Relaxed structures: SnGeSTe

In SnGeSTe, one Sn atom in 7 was replaced by Al, In or Sb. All runs used one cell of 28 atoms, in which the atoms and the lattice relaxed.

SnGeSTe (R3m), relaxed in PBE (Quantum ESPRESSO):
{"group": "R3m", "cell": {"a": 4.172, "c": 21.458}, "sites": [["Ge", "3a", 0, 0, 0.5002], ["S", "3a", 0, 0, 0.7455], ["Sn", "3a", 0, 0, 0.0163], ["Te", "3a", 0, 0, 0.238]]}

SnGeSTe (R3m), relaxed in r2SCAN (VASP):
{"group": "R3m", "cell": {"a": 4.134, "c": 21.7}, "sites": [["Ge", "3a", 0, 0, 0.502], ["S", "3a", 0, 0, 0.7436], ["Sn", "3a", 0, 0, 0.0168], ["Te", "3a", 0, 0, 0.2376]]}

Al substituting for Sn in SnGeSTe (R3m), 1 in 7, spin-polarized, relaxed in PBE (Quantum ESPRESSO):
{"group": "R3", "cell": {"a": 10.987, "c": 21.287}, "sites": [["Al", "3a", 0, 0, 0.025], ["Ge", "3a", 0, 0, 0.5], ["Ge", "9b", 0.0418, 0.2377, 0.1672], ["Ge", "9b", 0.1464, 0.7162, 0.501], ["S", "3a", 0, 0, 0.7461], ["S", "9b", 0.0484, 0.2386, 0.4124], ["S", "9b", 0.1629, 0.7093, 0.7395], ["Sn", "9b", 0.0478, 0.2399, 0.6816], ["Sn", "9b", 0.1445, 0.7189, 0.0153], ["Te", "3a", 0, 0, 0.239], ["Te", "9b", 0.0458, 0.2299, 0.908], ["Te", "9b", 0.1432, 0.7156, 0.2383]]}

Al substituting for Sn in SnGeSTe (R3m), 1 in 7, spin-polarized, relaxed in r2SCAN (VASP):
{"group": "R3", "cell": {"a": 10.883, "c": 21.628}, "sites": [["Al", "3a", 0, 0, 0.0275], ["Ge", "3a", 0, 0, 0.5019], ["Ge", "9b", 0.0433, 0.2386, 0.1691], ["Ge", "9b", 0.1448, 0.7146, 0.5032], ["S", "3a", 0, 0, 0.7438], ["S", "9b", 0.0492, 0.238, 0.4097], ["S", "9b", 0.1612, 0.7097, 0.7379], ["Sn", "9b", 0.0469, 0.2396, 0.6824], ["Sn", "9b", 0.1452, 0.72, 0.0154], ["Te", "3a", 0, 0, 0.2381], ["Te", "9b", 0.0451, 0.2314, 0.9072], ["Te", "9b", 0.1435, 0.7154, 0.238]]}

In substituting for Sn in SnGeSTe (R3m), 1 in 7, relaxed in PBE (Quantum ESPRESSO):
{"group": "R3", "cell": {"a": 10.949, "c": 21.793}, "sites": [["Ge", "3a", 0, 0, 0.4997], ["Ge", "9b", 0.0448, 0.2387, 0.1684], ["Ge", "9b", 0.1393, 0.7112, 0.499], ["In", "3a", 0, 0, 0.0176], ["S", "3a", 0, 0, 0.7446], ["S", "9b", 0.0479, 0.2379, 0.4118], ["S", "9b", 0.1353, 0.7161, 0.7466], ["Sn", "9b", 0.0492, 0.239, 0.683], ["Sn", "9b", 0.1416, 0.7133, 0.0163], ["Te", "3a", 0, 0, 0.2373], ["Te", "9b", 0.0465, 0.2351, 0.9048], ["Te", "9b", 0.143, 0.7145, 0.237]]}

In substituting for Sn in SnGeSTe (R3m), 1 in 7, relaxed in r2SCAN (VASP):
{"group": "R3", "cell": {"a": 10.837, "c": 22.138}, "sites": [["Ge", "3a", 0, 0, 0.4981], ["Ge", "9b", 0.0457, 0.8077, 0.1652], ["Ge", "9b", 0.1405, 0.4285, 0.4969], ["In", "3a", 0, 0, 0.9835], ["S", "3a", 0, 0, 0.257], ["S", "9b", 0.0486, 0.8036, 0.9227], ["S", "9b", 0.1429, 0.4285, 0.2566], ["Sn", "9b", 0.0463, 0.8079, 0.6495], ["Sn", "9b", 0.1437, 0.4274, 0.9828], ["Te", "3a", 0, 0, 0.7634], ["Te", "9b", 0.0479, 0.8094, 0.4301], ["Te", "9b", 0.1446, 0.4313, 0.7622]]}

Sb substituting for Sn in SnGeSTe (R3m), 1 in 7, relaxed in PBE (Quantum ESPRESSO):
{"group": "R3", "cell": {"a": 11.072, "c": 21.273}, "sites": [["Ge", "3a", 0, 0, 0.4988], ["Ge", "9b", 0.0474, 0.2396, 0.1672], ["Ge", "9b", 0.1422, 0.7134, 0.4997], ["S", "3a", 0, 0, 0.7455], ["S", "9b", 0.0466, 0.2361, 0.4121], ["S", "9b", 0.1447, 0.7137, 0.7449], ["Sb", "3a", 0, 0, 0.0227], ["Sn", "9b", 0.0443, 0.2358, 0.6824], ["Sn", "9b", 0.1439, 0.7132, 0.0154], ["Te", "3a", 0, 0, 0.2381], ["Te", "9b", 0.0464, 0.2353, 0.9053], ["Te", "9b", 0.1433, 0.7141, 0.2379]]}

Sb substituting for Sn in SnGeSTe (R3m), 1 in 7, relaxed in r2SCAN (VASP):
{"group": "R3", "cell": {"a": 10.964, "c": 21.642}, "sites": [["Ge", "3a", 0, 0, 0.4983], ["Ge", "9b", 0.0419, 0.2375, 0.1696], ["Ge", "9b", 0.1421, 0.7122, 0.5012], ["S", "3a", 0, 0, 0.7415], ["S", "9b", 0.0441, 0.236, 0.4087], ["S", "9b", 0.1293, 0.7195, 0.7441], ["Sb", "3a", 0, 0, 0.0429], ["Sn", "9b", 0.0446, 0.2345, 0.681], ["Sn", "9b", 0.1423, 0.7092, 0.0146], ["Te", "3a", 0, 0, 0.2382], ["Te", "9b", 0.0475, 0.2349, 0.9055], ["Te", "9b", 0.1438, 0.7149, 0.2351]]}
